Relaxed structures: Hf4MnFe3

One point defect at a time was put into Hf4MnFe3: Hf-on-Mn antisite; Hf vacancy (next to 4 Fe and 4 Mn). The perfect cell has 32 atoms. Its lattice was held, and the atoms relaxed.

A neutral Hf-on-Mn antisite in Hf4MnFe3 (P4/mmm), 32-atom cell, spin-polarized, relaxed in PBEsol:
{"group": "I4/mmm", "cell": {"a": 6.2, "c": 24.848}, "sites": [["Fe", "4d", 0, 0.5, 0.25], ["Fe", "4e", 0, 0, 0.1264], ["Fe", "4e", 0, 0, 0.2503], ["Fe", "4e", 0, 0, 0.372], ["Fe", "8g", 0, 0.5, 0.128], ["Hf", "2a", 0, 0, 0], ["Hf", "16m", 0.2421, 0.2421, 0.4348], ["Hf", "16m", 0.2491, 0.2491, 0.1884], ["Mn", "2b", 0, 0, 0.5], ["Mn", "4c", 0, 0.5, 0]]}

A neutral Hf vacancy (next to 4 Fe and 4 Mn) in Hf4MnFe3 (P4/mmm), 32-atom cell, spin-polarized, relaxed in PBEsol:
{"group": "I4mm", "cell": {"a": 6.2, "c": 24.848}, "sites": [["Fe", "8c", 0.2439, 0.2439, 0.6262], ["Fe", "8c", 0.2488, 0.2488, 0.2499], ["Fe", "8c", 0.2496, 0.2496, 0.8743], ["Hf", "2a", 0, 0, 0.1794], ["Hf", "2a", 0, 0, 0.3094], ["Hf", "2a", 0, 0, 0.4355], ["Hf", "2a", 0, 0, 0.5633], ["Hf", "2a", 0, 0, 0.6874], ["Hf", "2a", 0, 0, 0.8124], ["Hf", "2a", 0, 0, 0.9385], ["Hf", "4b", 0, 0.5, 0.0655], ["Hf", "4b", 0, 0.5, 0.1878], ["Hf", "4b", 0, 0.5, 0.3125], ["Hf", "4b", 0, 0.5, 0.4381], ["Mn", "8c", 0.2495, 0.2495, 0.5006]]}
